Relaxed structures: Y2O3

In Y2O3, one Y atom in 12 was replaced by Ti or Hg. All runs used one cell of 30 atoms, in which the atoms and the lattice relaxed.

Ti substituting for Y in Y2O3 (R-3c), 1 in 12, spin-polarized, relaxed in PBE (VASP):
30
Lattice="2.8812 -4.9903 0 2.8812 4.9903 0 0 0 15.0078" pbc="T T T"
Y 2.881 -1.663 0.339
O 3.725 0.189 1.249
O 1.182 1.67 1.249
O 3.736 3.131 1.249
Y 0 0 2.17
Y 2.881 1.663 2.901
O 1.685 0.017 3.804
O 4.905 1.451 3.804
O 2.053 3.522 3.804
Y 2.881 -1.663 4.676
Y 0 0 5.484
O 3.733 -3.098 6.311
O 1.213 -1.684 6.311
O 3.697 -0.208 6.311
Y 2.881 1.663 7.145
Y 2.881 -1.663 7.997
O 1.86 0.221 8.792
O 4.641 1.5 8.792
O 2.143 3.269 8.792
Ti 0 0 9.722
Y 2.881 1.663 10.34
O 3.664 -3.524 11.12
O 0.878 -1.411 11.12
O 4.101 -0.055 11.12
Y 2.881 -1.663 12.067
Y 0 0 12.767
O 2.016 -3.127 13.685
O 4.581 -1.681 13.685
O 2.047 -0.183 13.685
Y 2.881 1.663 14.625

Hg substituting for Y in Y2O3 (R-3c), 1 in 12, spin-polarized, relaxed in PBE (VASP):
30
Lattice="2.9063 -5.0338 0 2.9063 5.0338 0 0 0 15.2401" pbc="T T T"
Y 2.906 -1.678 0.402
O 3.756 0.203 1.281
O 1.204 1.68 1.281
O 3.759 3.151 1.281
Y 0 0 2.158
Y 2.906 1.678 2.911
O 1.703 0.002 3.804
O 4.959 1.474 3.804
O 2.057 3.558 3.804
Y 2.906 -1.678 4.68
Y 0 0 5.447
O 3.755 -3.15 6.322
O 1.207 -1.677 6.322
O 3.757 -0.207 6.322
Y 2.906 1.678 7.182
Y 2.906 -1.678 7.969
O 2.126 0.217 8.849
O 4.561 1.733 8.849
O 2.031 3.084 8.849
Hg 0 0 9.745
Y 2.906 1.678 10.505
O 4.046 0.026 11.515
O 0.906 1.517 11.515
O 3.767 3.491 11.515
Y 2.906 -1.678 12.382
Y 0 0 13.035
O 2.064 -3.163 14.002
O 4.614 -1.664 14.002
O 2.041 -0.206 14.002
Y 2.906 1.678 14.863
